Cubic ScTiFe4 from first principles

ScTiFe4 was derived from HfTiFe4 (F-43m) by replacing Hf by Sc.

How was it computed?
The geometry is from r2SCAN (500 eV cutoff) under symmetry constraints. Values from the machine-learned potential SevenNet-0 follow a separate relaxation.

Computing times, on virtual CPUs of a shared AMD EPYC server
Method | k-points | One run
r2SCAN | 9×9×9 | 64 s on 1 CPU
r2SCAN+rVV10 | 9×9×9 | 46 s on 1 CPU
SevenNet-0 | n/a | under 1 s on 1 CPU
PBEsol+DMFT (w2dynamics) | 16×16×16 | not given
One run is the wall time to compute the 6-atom cell from scratch, at fixed geometry with those k-points, plus any analysis of its bands, orbitals and charges, which differs between methods. DMFT's k-points and times are for primitive cells, which can have fewer atoms, and one run covers its bands and all the iterations of its loop.

r2SCAN tends to overstate a metal's moments. The spins were started parallel, and another order may lie lower.

Where are the atoms?
The crystal is cubic (F-43m). Its primitive cell in POSCAR format:
ScTiFe4
1.0
0 3.4737 3.4737
3.4737 0 3.4737
3.4737 3.4737 0
Ti Fe Sc
1 4 1
Direct
0.75 0.75 0.75
0.3749 0.8753 0.3749
0.3749 0.3749 0.8753
0.3749 0.3749 0.3749
0.8753 0.3749 0.3749
0 0 0

What does the calculation predict?
Property | Method and value
Formation energy (eV/atom) | SevenNet-0 gives −0.366
Volume per atom (Å³) | SevenNet-0 gives 13.48
Bulk modulus (GPa) | SevenNet-0 gives 150

The hybrid HSE06 in a DFT program has no result, as its electronic state failed the program's own checks. The hybrid HISS in a DFT program has no result, as its electronic state failed the program's own checks. Dynamical mean-field theory (PBEsol+DMFT in w2dynamics; U = 6.6 eV and J = 0.82 eV on Fe d; U = 3.7 eV and J = 0.57 eV on Ti d) describes the paramagnet at 600 K. Such results depend on U and J. The paramagnet is a metal whose quasiparticles are damped, so its mass enhancement is rough. It has a mass enhancement of 2.3 and unscreened d moments of up to 1.0 μB.

What is known of its stability?
At 0 K, r2SCAN finds no imaginary vibration at the zone centre.